Crystal record: V2MoAu (P4/mmm)

This crystal was built from Ti2MoAu (P4/mmm) by replacing Ti by V.

Structure relaxed by r2SCAN in our DFT code. Relaxed separately: the hybrid HSE06 (our DFT code).

Computing times, on virtual CPUs of a shared AMD EPYC server
Method | k-points | One run
r2SCAN (our DFT code) | 11×11×6 | 23 s on 1 CPU
TPSS (VASP) | 11×11×6 | not given
HSE06 (our DFT code) | 9×9×5 | 29 s on 2 CPUs
One run is the wall time to compute the 4-atom cell from scratch, at fixed geometry with those k-points, plus any analysis of its bands, orbitals and charges, which differs between methods.

The plasma energy is the unscreened one, from the bands' slopes on the Fermi surface, which was sampled on a fine grid of its own, and not on the k-mesh. It is not the plasmon's energy, which is shifted by transitions between bands. Among metals that have been measured, Drude fits to optical data mostly come within 10% of such values for simple and noble metals. They are up to about 40% lower for transition metals and their compounds, and lower still for strongly correlated ones. The mean over directions is a root mean square. Spin-orbit coupling can matter with Au: in tests on metals with 5d elements, it lowered the plasma energy by 5% typically and 17% at most. The product ρλ of resistivity and mean free path follows from the Fermi surface alone, which was sampled on a fine grid of its own, and not on the k-mesh. It assumes one mean free path λ for all electrons, and gives neither ρ nor λ by itself. The smaller it is, the less resistivity a thin film's or wire's surfaces add. As a guide to real films it is rough: among metals that have been measured, fits to resistivity against thickness match it for some, and are larger for most, at times tenfold. The mean over directions is a harmonic one. Spin-orbit coupling can matter with Au: in tests on W and Pt, it raised ρλ by 10 to 25%. HSE06 tends to make a metal's bands too wide and its moments too large, so a GGA is often nearer to measurement.

Property | r2SCAN | HSE06
Formation energy (eV/atom) | −0.048 | 0.002
Volume per atom (Å³) | 14.84 | 14.67
Drude plasma energy (mean over directions), in eV | 4.49 | n/a
Resistivity times mean free path, ρλ (mean over directions), in 10⁻¹⁶ Ω m² | 8.27 | n/a

It has no band gap in r2SCAN, and the states at the Fermi level are mainly V d. It has none in HSE06 either.

At 0 K, PBEsol in our DFT code finds an imaginary vibration in a supercell of 128 atoms, which may only come from too few k-points, though PBEsol in the program VASP finds no imaginary vibration at the zone centre.

The crystal is tetragonal (P4/mmm). Its primitive cell in POSCAR format:
V2MoAu
1.0
3.1426 0 0
0 3.1426 0
0 0 6.0112
V Mo Au
2 1 1
Direct
0 0 0.2265
0 0 0.7735
0.5 0.5 0
0.5 0.5 0.5